Relaxed structures: SiO2

Shear strain was applied to SiO2 between [100] and [010]. The strain is the decrease of the right angle between them, in hundredths of a radian. Only the atoms relaxed in the strained cells.

SiO2 (C2221), +1.2% shear strain between [100] and [010], relaxed in r2SCAN (our DFT code):
{"group": "P2_1", "cell": {"a": 4.933, "b": 8.209, "c": 5.027, "beta": 118.69}, "sites": [["O", "2a", 0.0514, 0.5508, 0.4237], ["O", "2a", 0.1529, 0.25, 0.3086], ["O", "2a", 0.1834, 0.4953, 0.9857], ["O", "2a", 0.3862, 0.9539, 0.4495], ["Si", "2a", 0.0785, 0.0629, 0.3375], ["Si", "2a", 0.2496, 0.4372, 0.3179]]}

SiO2 (C2221), +1.2% shear strain between [100] and [010], relaxed in PBEsol (our DFT code):
{"group": "P2_1", "cell": {"a": 4.991, "b": 8.322, "c": 5.05, "beta": 118.93}, "sites": [["O", "2a", 0.034, 0.5452, 0.422], ["O", "2a", 0.1546, 0.25, 0.3109], ["O", "2a", 0.1705, 0.4958, 0.9874], ["O", "2a", 0.4004, 0.9589, 0.4446], ["Si", "2a", 0.0904, 0.0628, 0.3368], ["Si", "2a", 0.2387, 0.4373, 0.32]]}

SiO2 (C2221), +1.2% shear strain between [100] and [010], relaxed in optB88-vdW (CP2K):
{"group": "P2_1", "cell": {"a": 4.824, "b": 8.112, "c": 4.969, "beta": 118.35}, "sites": [["O", "2a", 0.0674, 0.5614, 0.4129], ["O", "2a", 0.1472, 0.2502, 0.2981], ["O", "2a", 0.2296, 0.4961, 0.9876], ["O", "2a", 0.3575, 0.9423, 0.4344], ["Si", "2a", 0.0551, 0.0635, 0.3336], ["Si", "2a", 0.2707, 0.4366, 0.3172]]}

SiO2 (C2221), +2.4% shear strain between [100] and [010], relaxed in r2SCAN (our DFT code):
{"group": "P2_1", "cell": {"a": 4.933, "b": 8.209, "c": 5.001, "beta": 118.17}, "sites": [["O", "2a", 0.0454, 0.5528, 0.4112], ["O", "2a", 0.1516, 0.2501, 0.3087], ["O", "2a", 0.175, 0.4905, 0.9714], ["O", "2a", 0.3937, 0.9565, 0.463], ["Si", "2a", 0.084, 0.063, 0.3473], ["Si", "2a", 0.2443, 0.4372, 0.308]]}

SiO2 (C2221), +2.4% shear strain between [100] and [010], relaxed in PBEsol (our DFT code):
{"group": "P2_1", "cell": {"a": 4.991, "b": 8.322, "c": 5.024, "beta": 118.4}, "sites": [["O", "2a", 0.0281, 0.5473, 0.4097], ["O", "2a", 0.1534, 0.25, 0.3109], ["O", "2a", 0.1623, 0.4911, 0.9733], ["O", "2a", 0.4078, 0.9615, 0.4578], ["Si", "2a", 0.0957, 0.0629, 0.3463], ["Si", "2a", 0.2336, 0.4373, 0.3104]]}

SiO2 (C2221), +2.4% shear strain between [100] and [010], relaxed in optB88-vdW (CP2K):
{"group": "P2_1", "cell": {"a": 4.824, "b": 8.112, "c": 4.944, "beta": 117.82}, "sites": [["O", "2a", 0.0612, 0.5627, 0.4008], ["O", "2a", 0.1455, 0.2502, 0.2977], ["O", "2a", 0.2224, 0.4926, 0.9742], ["O", "2a", 0.3645, 0.9444, 0.4461], ["Si", "2a", 0.0602, 0.0636, 0.3427], ["Si", "2a", 0.2659, 0.4366, 0.3078]]}

SiO2 (C2221), +3.6% shear strain between [100] and [010], relaxed in r2SCAN (our DFT code):
{"group": "P2_1", "cell": {"a": 4.934, "b": 8.209, "c": 4.976, "beta": 117.64}, "sites": [["O", "2a", 0.0402, 0.5545, 0.4004], ["O", "2a", 0.1508, 0.25, 0.3088], ["O", "2a", 0.1666, 0.4863, 0.9585], ["O", "2a", 0.4007, 0.959, 0.4754], ["Si", "2a", 0.0892, 0.0631, 0.3559], ["Si", "2a", 0.2395, 0.4371, 0.2992]]}

SiO2 (C2221), +3.6% shear strain between [100] and [010], relaxed in PBEsol (our DFT code):
{"group": "P2_1", "cell": {"a": 4.992, "b": 8.322, "c": 4.998, "beta": 117.88}, "sites": [["O", "2a", 0.023, 0.5489, 0.3991], ["O", "2a", 0.1528, 0.2499, 0.311], ["O", "2a", 0.1542, 0.4869, 0.9607], ["O", "2a", 0.4146, 0.964, 0.47], ["Si", "2a", 0.1008, 0.063, 0.3546], ["Si", "2a", 0.2291, 0.4372, 0.3019]]}

SiO2 (C2221), +3.6% shear strain between [100] and [010], relaxed in optB88-vdW (CP2K):
{"group": "P2_1", "cell": {"a": 4.824, "b": 8.112, "c": 4.919, "beta": 117.28}, "sites": [["O", "2a", 0.0492, 0.5642, 0.3842], ["O", "2a", 0.1412, 0.2505, 0.2967], ["O", "2a", 0.21, 0.486, 0.9566], ["O", "2a", 0.377, 0.9489, 0.4599], ["Si", "2a", 0.0684, 0.0636, 0.3542], ["Si", "2a", 0.2566, 0.4368, 0.2955]]}
